Relaxed structures: HfSi3C2Ge2

Hydrostatic pressure was applied to HfSi3C2Ge2. The atoms and the lattice relaxed at each pressure.

HfSi3C2Ge2 (P3m1), at 4 GPa, relaxed in PBE (GPAW):
{"group": "P3m1", "cell": {"a": 3.097, "c": 14.056}, "sites": [["C", "1b", "1/3", "2/3", 0.8978], ["C", "1c", "2/3", "1/3", 0.7186], ["Ge", "1b", "1/3", "2/3", 0.4597], ["Ge", "1c", "2/3", "1/3", 0.114], ["Hf", "1b", "1/3", "2/3", 0.2697], ["Si", "1b", "1/3", "2/3", 0.763], ["Si", "1c", "2/3", "1/3", 0.5841], ["Si", "1c", "2/3", "1/3", 0.943]]}

HfSi3C2Ge2 (P3m1), at 8 GPa, relaxed in PBE (GPAW):
{"group": "P3m1", "cell": {"a": 3.065, "c": 13.974}, "sites": [["C", "1b", "1/3", "2/3", 0.898], ["C", "1c", "2/3", "1/3", 0.7187], ["Ge", "1b", "1/3", "2/3", 0.4586], ["Ge", "1c", "2/3", "1/3", 0.1139], ["Hf", "1b", "1/3", "2/3", 0.2697], ["Si", "1b", "1/3", "2/3", 0.7633], ["Si", "1c", "2/3", "1/3", 0.5843], ["Si", "1c", "2/3", "1/3", 0.9436]]}

HfSi3C2Ge2 (P3m1), at 12 GPa, relaxed in PBE (GPAW):
{"group": "P3m1", "cell": {"a": 3.036, "c": 13.899}, "sites": [["C", "1b", "1/3", "2/3", 0.8982], ["C", "1c", "2/3", "1/3", 0.7186], ["Ge", "1b", "1/3", "2/3", 0.4577], ["Ge", "1c", "2/3", "1/3", 0.1139], ["Hf", "1b", "1/3", "2/3", 0.2696], ["Si", "1b", "1/3", "2/3", 0.7636], ["Si", "1c", "2/3", "1/3", 0.5844], ["Si", "1c", "2/3", "1/3", 0.944]]}

HfSi3C2Ge2 (P3m1), at 16 GPa, relaxed in PBE (GPAW):
{"group": "P3m1", "cell": {"a": 3.01, "c": 13.829}, "sites": [["C", "1b", "1/3", "2/3", 0.8983], ["C", "1c", "2/3", "1/3", 0.7185], ["Ge", "1b", "1/3", "2/3", 0.457], ["Ge", "1c", "2/3", "1/3", 0.1139], ["Hf", "1b", "1/3", "2/3", 0.2696], ["Si", "1b", "1/3", "2/3", 0.7638], ["Si", "1c", "2/3", "1/3", 0.5844], ["Si", "1c", "2/3", "1/3", 0.9445]]}
